Relaxed structures: VP4

Biaxial strain was applied to VP4 in the (100) plane. Positive strain is tensile. The atoms and the rest of the lattice relaxed, so that the only stress is the imposed one.

VP4 (C2/c), relaxed in r2SCAN (VASP):
{"group": "C2/c", "cell": {"a": 5.243, "b": 10.952, "c": 5.841, "beta": 110.59}, "sites": [["P", "8f", 0.2246, 0.4109, 0.8225], ["P", "8f", 0.2249, 0.2765, 0.3105], ["V", "4e", 0, 0.0631, 0.75]]}

VP4 (C2/c), +0.5% biaxial strain in the (100) plane, relaxed in r2SCAN (VASP):
{"group": "C2/c", "cell": {"a": 5.236, "b": 11.006, "c": 5.87, "beta": 110.74}, "sites": [["P", "8f", 0.2252, 0.411, 0.8222], ["P", "8f", 0.2252, 0.276, 0.3109], ["V", "4e", 0, 0.0635, 0.75]]}

VP4 (C2/c), +0.5% biaxial strain in the (100) plane, relaxed in PBEsol (VASP):
{"group": "C2/c", "cell": {"a": 5.203, "b": 10.954, "c": 5.773, "beta": 110.29}, "sites": [["P", "8f", 0.226, 0.4093, 0.8242], ["P", "8f", 0.2268, 0.2793, 0.3095], ["V", "4e", 0, 0.0612, 0.75]]}

VP4 (C2/c), +1% biaxial strain in the (100) plane, relaxed in r2SCAN (VASP):
{"group": "C2/c", "cell": {"a": 5.229, "b": 11.061, "c": 5.9, "beta": 110.9}, "sites": [["P", "8f", 0.2256, 0.2754, 0.3114], ["P", "8f", 0.2257, 0.4112, 0.8218], ["V", "4e", 0, 0.0638, 0.75]]}

VP4 (C2/c), +1% biaxial strain in the (100) plane, relaxed in PBEsol (VASP):
{"group": "C2/c", "cell": {"a": 5.194, "b": 11.008, "c": 5.802, "beta": 110.44}, "sites": [["P", "8f", 0.2267, 0.4094, 0.8239], ["P", "8f", 0.2272, 0.2787, 0.3099], ["V", "4e", 0, 0.0616, 0.75]]}

VP4 (C2/c), +1.5% biaxial strain in the (100) plane, relaxed in r2SCAN (VASP):
{"group": "C2/c", "cell": {"a": 5.224, "b": 11.115, "c": 5.929, "beta": 111.08}, "sites": [["P", "8f", 0.2259, 0.2749, 0.3118], ["P", "8f", 0.2263, 0.4115, 0.8214], ["V", "4e", 0, 0.0642, 0.75]]}

VP4 (C2/c), +1.5% biaxial strain in the (100) plane, relaxed in PBEsol (VASP):
{"group": "C2/c", "cell": {"a": 5.185, "b": 11.063, "c": 5.83, "beta": 110.59}, "sites": [["P", "8f", 0.2272, 0.4096, 0.8237], ["P", "8f", 0.2277, 0.2782, 0.3104], ["V", "4e", 0, 0.062, 0.75]]}

VP4 (C2/c), +1.5% biaxial strain in the (100) plane, other dimensions held, relaxed in r2SCAN (VASP):
{"group": "C2/c", "cell": {"a": 5.252, "b": 11.115, "c": 5.929, "beta": 110.86}, "sites": [["P", "8f", 0.2253, 0.2748, 0.3115], ["P", "8f", 0.2258, 0.4116, 0.8216], ["V", "4e", 0, 0.0641, 0.75]]}

VP4 (C2/c), +1.5% biaxial strain in the (100) plane, other dimensions held, relaxed in PBEsol (VASP):
{"group": "C2/c", "cell": {"a": 5.218, "b": 11.063, "c": 5.83, "beta": 110.41}, "sites": [["P", "8f", 0.2268, 0.4098, 0.8237], ["P", "8f", 0.227, 0.2781, 0.31], ["V", "4e", 0, 0.062, 0.75]]}
